Relaxed structures: Ni4GeSi3

In Ni4GeSi3, a fraction x of the Ni atoms was replaced by Pt. Every composition used one cell of 8 atoms with 4 of these sites, and the atoms and the lattice relaxed.

Ni2Pt2GeSi3 (Pm), relaxed in PBE:
{"group": "Pm", "cell": {"a": 5.434, "b": 3.559, "c": 5.907, "beta": 90.21}, "sites": [["Ge", "1a", 0.6728, 0, 0.9088], ["Ni", "1a", 0.0045, 0, 0.2004], ["Ni", "1b", 0.4964, 0.5, 0.6848], ["Pt", "1a", 0.503, 0, 0.3167], ["Pt", "1b", 0.0068, 0.5, 0.8069], ["Si", "1a", 0.1787, 0, 0.5796], ["Si", "1b", 0.314, 0.5, 0.0902], ["Si", "1b", 0.8237, 0.5, 0.4127]]}

NiPt3GeSi3 (Pm), relaxed in PBE:
{"group": "Pm", "cell": {"a": 5.575, "b": 3.592, "c": 5.992, "beta": 90.08}, "sites": [["Ge", "1a", 0.6671, 0, 0.9277], ["Ni", "1a", 0.4964, 0, 0.3048], ["Pt", "1a", 0.0054, 0, 0.2068], ["Pt", "1b", 0.0096, 0.5, 0.8059], ["Pt", "1b", 0.4955, 0.5, 0.6683], ["Si", "1a", 0.1893, 0, 0.5779], ["Si", "1b", 0.3238, 0.5, 0.0974], ["Si", "1b", 0.8129, 0.5, 0.4112]]}
